Relaxed structures: FeIr3

A uniaxial stress strained FeIr3 along [110]. Positive strain is tensile. The atoms and the rest of the lattice relaxed, so that the only stress is the imposed one.

FeIr3 (Pm-3m), +0.75% uniaxial strain along [110], spin-polarized, relaxed in PBEsol (VASP):
{"group": "Cmmm", "cell": {"a": 5.328, "b": 5.37, "c": 3.757}, "sites": [["Fe", "2a", 0, 0, 0], ["Ir", "2b", 0, 0.5, 0], ["Ir", "4f", 0.25, 0.25, 0.5]]}

FeIr3 (Pm-3m), +1.5% uniaxial strain along [110], spin-polarized, relaxed in PBEsol (VASP):
{"group": "Cmmm", "cell": {"a": 5.327, "b": 5.41, "c": 3.744}, "sites": [["Fe", "2a", 0, 0, 0], ["Ir", "2b", 0, 0.5, 0], ["Ir", "4f", 0.25, 0.25, 0.5]]}

FeIr3 (Pm-3m), +2.25% uniaxial strain along [110], spin-polarized, relaxed in PBEsol (VASP):
{"group": "P2/m", "cell": {"a": 3.809, "b": 3.732, "c": 3.81, "beta": 91.32}, "sites": [["Fe", "1a", 0, 0, 0], ["Ir", "1e", 0.5, 0.5, 0], ["Ir", "1f", 0, 0.5, 0.5], ["Ir", "1g", 0.5, 0, 0.5]]}

FeIr3 (Pm-3m), +2.25% uniaxial strain along [110], other dimensions held, spin-polarized, relaxed in PBEsol (VASP):
{"group": "Cmmm", "cell": {"a": 5.33, "b": 5.45, "c": 3.769}, "sites": [["Fe", "2a", 0, 0, 0], ["Ir", "2b", 0, 0.5, 0], ["Ir", "4f", 0.25, 0.25, 0.5]]}
